Relaxed structures: Nb2WMo

Films of Nb2WMo with (010) faces were cut to different thicknesses. Each has the bulk's composition, and bare surfaces. Indices refer to the conventional cell of the ordered crystal (Cmmm). The in-plane lattice was held at the bulk's, and all atoms relaxed.

The (010) surface of Nb2WMo (Cmmm), 4.5 Å film, relaxed in PBEsol (Quantum ESPRESSO):
8
Lattice="9.0237 0 0 0 3.1943 0 0 0 15.2689" pbc="T T F"
Nb 2.168 1.597 6.496
Nb 6.855 1.597 6.496
W 0 0 6.582
Mo 4.512 0 6.713
Mo 4.512 1.597 8.556
W 0 1.597 8.687
Nb 2.168 0 8.773
Nb 6.855 0 8.773

The (010) surface of Nb2WMo (Cmmm), 6.8 Å film, relaxed in PBEsol (Quantum ESPRESSO):
12
Lattice="9.0237 0 0 0 3.1943 0 0 0 17.5378" pbc="T T F"
Nb 2.268 1.597 6.455
Nb 6.756 1.597 6.455
W 0 0 6.625
Mo 4.512 0 6.607
Nb 2.275 0 8.769
Nb 6.748 0 8.769
W 0 1.597 8.769
Mo 4.512 1.597 8.769
W 0 0 10.912
Mo 4.512 0 10.931
Nb 2.268 1.597 11.083
Nb 6.756 1.597 11.083

The (010) surface of Nb2WMo (Cmmm), 9.1 Å film, relaxed in PBEsol (Quantum ESPRESSO):
16
Lattice="9.0237 0 0 0 3.1943 0 0 0 19.8067" pbc="T T F"
Nb 2.265 1.597 6.476
Nb 6.759 1.597 6.476
W 0 0 6.644
Mo 4.512 0 6.619
Nb 2.275 0 8.751
Nb 6.748 0 8.751
W 0 1.597 8.767
Mo 4.512 1.597 8.755
W 0 0 11.04
Mo 4.512 0 11.052
Nb 2.275 1.597 11.056
Nb 6.748 1.597 11.056
W 0 1.597 13.162
Mo 4.512 1.597 13.188
Nb 2.265 0 13.331
Nb 6.759 0 13.331
